Relaxed structures: Ir3PtAl4

In Ir3PtAl4, every Al atom was replaced by Si, Cu or Ge. Each began in the structure of Ir3PtAl4, and the atoms and the lattice relaxed within its symmetry.

Ir3PtSi4 (P4/mmm), unstable to distortion according to a learned potential, relaxed in PBEsol:
{"group": "P4/mmm", "cell": {"a": 2.829, "c": 13.332}, "sites": [["Ir", "1a", 0, 0, 0], ["Ir", "2g", 0, 0, 0.2466], ["Pt", "1b", 0, 0, 0.5], ["Si", "2h", 0.5, 0.5, 0.124], ["Si", "2h", 0.5, 0.5, 0.3703]]}

Ir3PtCu4 (P4/mmm), relaxed in PBEsol:
{"group": "P4/mmm", "cell": {"a": 2.667, "c": 14.586}, "sites": [["Cu", "2h", 0.5, 0.5, 0.1244], ["Cu", "2h", 0.5, 0.5, 0.3731], ["Ir", "1a", 0, 0, 0], ["Ir", "2g", 0, 0, 0.2487], ["Pt", "1b", 0, 0, 0.5]]}

Ir3PtGe4 (P4/mmm), unstable to distortion according to a learned potential, relaxed in PBEsol:
{"group": "P4/mmm", "cell": {"a": 2.94, "c": 13.529}, "sites": [["Ge", "2h", 0.5, 0.5, 0.1237], ["Ge", "2h", 0.5, 0.5, 0.3702], ["Ir", "1a", 0, 0, 0], ["Ir", "2g", 0, 0, 0.2439], ["Pt", "1b", 0, 0, 0.5]]}

Ir3PtCu4 (P4/mmm), held on the lattice of Ir3PtAl4, relaxed in r2SCAN:
{"group": "P4/mmm", "cell": {"a": 2.921, "c": 12.855}, "sites": [["Cu", "2h", 0.5, 0.5, 0.1228], ["Cu", "2h", 0.5, 0.5, 0.3701], ["Ir", "1a", 0, 0, 0], ["Ir", "2g", 0, 0, 0.2446], ["Pt", "1b", 0, 0, 0.5]]}

Ir3PtCu4 (P4/mmm), held on the lattice of Ir3PtAl4, relaxed in PBEsol:
{"group": "P4/mmm", "cell": {"a": 2.911, "c": 12.891}, "sites": [["Cu", "2h", 0.5, 0.5, 0.1229], ["Cu", "2h", 0.5, 0.5, 0.3705], ["Ir", "1a", 0, 0, 0], ["Ir", "2g", 0, 0, 0.2451], ["Pt", "1b", 0, 0, 0.5]]}
